Crystal record: TaMo3C2N2 (P3m1)

The starting structure is that of MoN (P6_3/mmc), with 1/2 of the N replaced by C and 1/4 of the Mo replaced by Ta in one ordered arrangement.

Method
r2SCAN: meta-GGA DFT (our DFT code), gave the structure
PBEsol: plane-wave DFT (our DFT code), relaxed for itself
SevenNet-0: machine-learned potential, relaxed for itself
BEEF-vdW: plane-wave DFT (VASP), relaxed for itself

Computing times, on virtual CPUs of a shared AMD EPYC server
Method | k-points | One run
r2SCAN (our DFT code) | 14×14×3 | 48 s on 1 CPU
r2SCAN (VASP) | 14×14×3 | not given
PBEsol (our DFT code) | 14×14×3 | 22 s on 1 CPU
BEEF-vdW (VASP) | 14×14×3 | not given
SCAN (VASP) | 14×14×3 | not given
HSE06 (our DFT code) | 11×11×3 | 42 s on 4 CPUs
HISS+SOC (our DFT code) | 11×11×3 | 2.2 min on 12 CPUs
SevenNet-0 | n/a | under 1 s on 1 CPU
One run is the wall time to compute the 8-atom cell from scratch, at fixed geometry with those k-points, plus any analysis of its bands, orbitals and charges, which differs between methods.

The formation energy's elemental references include diamond-cubic C. BEEF-vdW is a GGA with nonlocal correlation for dispersion forces, fitted with surface chemistry in mind. The density of states is a broadened average over interpolated bands, and can be 20% or more from the value at the Fermi level itself.

Properties
Property | r2SCAN | PBEsol | SevenNet-0 | BEEF-vdW
Formation energy (eV/atom) | −0.381 | −0.437 | −0.314 | −0.278
Volume per atom (Å³) | 10.44 | 10.25 | 10.75 | 10.60
Bulk modulus (GPa) | n/a | 360 | 326 | n/a
Density of states at E_F (states/eV per atom) | 0.30 | 0.30 | n/a | 0.33
Shear modulus (GPa) | n/a | 238 | 117 | n/a
Debye temperature from elasticity (K) | n/a | 721 | 516 | n/a
Highest phonon at Γ (cm⁻¹) | n/a | 694 | 680 | n/a

It has no band gap in r2SCAN, and the states at the Fermi level are mainly Mo d. It has none in HSE06 or HISS+SOC either.

Stability
At 0 K, SevenNet-0 finds it unstable, with imaginary vibration in a supercell of 32 atoms (down to 77i cm⁻¹).

Structure
The crystal is trigonal (P3m1). Its primitive cell in POSCAR format:
TaMo3C2N2
1.0
2.9046 0 0
-1.4523 2.5155 0
0 0 11.4312
C N Mo Ta
2 2 3 1
Direct
0.6667 0.3333 0.1282
0.3333 0.6667 0.8783
0.3333 0.6667 0.376
0.6667 0.3333 0.6231
0 0 0.0012
0 0 0.2484
0 0 0.4958
0 0 0.7489